Computed properties of CdSn2S3 (Imm2)

The starting structure is a calculated one from the Alexandria database (agm003424466).

How was it computed?
We optimised the atoms and lattice with plane-wave rVV10 in VASP, keeping the symmetry. We then ran mBEEF (VASP) on the result. For comparison we relaxed it with r2SCAN+rVV10 (our DFT code).

Computing times, on virtual CPUs of a shared AMD EPYC server
Method | k-points | One run
rVV10 (VASP) | 9×9×9 | not given
r2SCAN+rVV10 (our DFT code) | 9×9×9 | 97 s on 1 CPU
mBEEF (VASP) | 9×9×9 | not given
HSE06 (our DFT code) | 9×9×9 | 3 min on 12 CPUs
One run is the wall time to compute the 6-atom cell from scratch, at fixed geometry with those k-points, plus any analysis of its bands, orbitals and charges, which differs between methods.

The formation energy's elemental references include the S8 molecule. mBEEF is a meta-GGA that was fitted to molecules, solids and adsorption together. mBEEF typically makes a semiconductor's gap 0.5 eV too narrow. The density of states is a broadened average over interpolated bands, and can be 20% or more from the value at the Fermi level itself. The geometry comes from the rVV10 functional, which tends to make lattice constants too large, by up to about 3%.

Where are the atoms?
data_CdSn2S3
_symmetry_space_group_name_H-M 'Imm2'
_symmetry_Int_Tables_number 44
_cell_length_a 4.131
_cell_length_b 17.09
_cell_length_c 4.271
_cell_angle_alpha 90
_cell_angle_beta 90
_cell_angle_gamma 90
loop_
_atom_site_label
_atom_site_fract_x
_atom_site_fract_y
_atom_site_fract_z
S1 0 0.5 0.1076
S2 0 0.1525 0.1255
Cd1 0 0 0.0163
Sn1 0 0.3401 0.0556

What does the calculation predict?
Band gap (eV): rVV10 gives 0.00, r2SCAN+rVV10 gives 0.48, mBEEF gives 0.32
Formation energy (eV/atom): rVV10 gives −0.591, r2SCAN+rVV10 gives −0.589
Volume per atom (Å³): rVV10 gives 25.13, r2SCAN+rVV10 gives 25.03
Density of states at E_F (states/eV per atom): rVV10 gives 0.04
Highest phonon at Γ (cm⁻¹): r2SCAN+rVV10 gives 271

It has no band gap in rVV10, and the states at the Fermi level are mainly S p and Sn s.

What is known of its stability?
At 0 K, r2SCAN+rVV10 finds almost no stiffness against one strain. Local-orbital LDA in the program SIESTA relaxes the crystal into a higher symmetry, or very nearly so.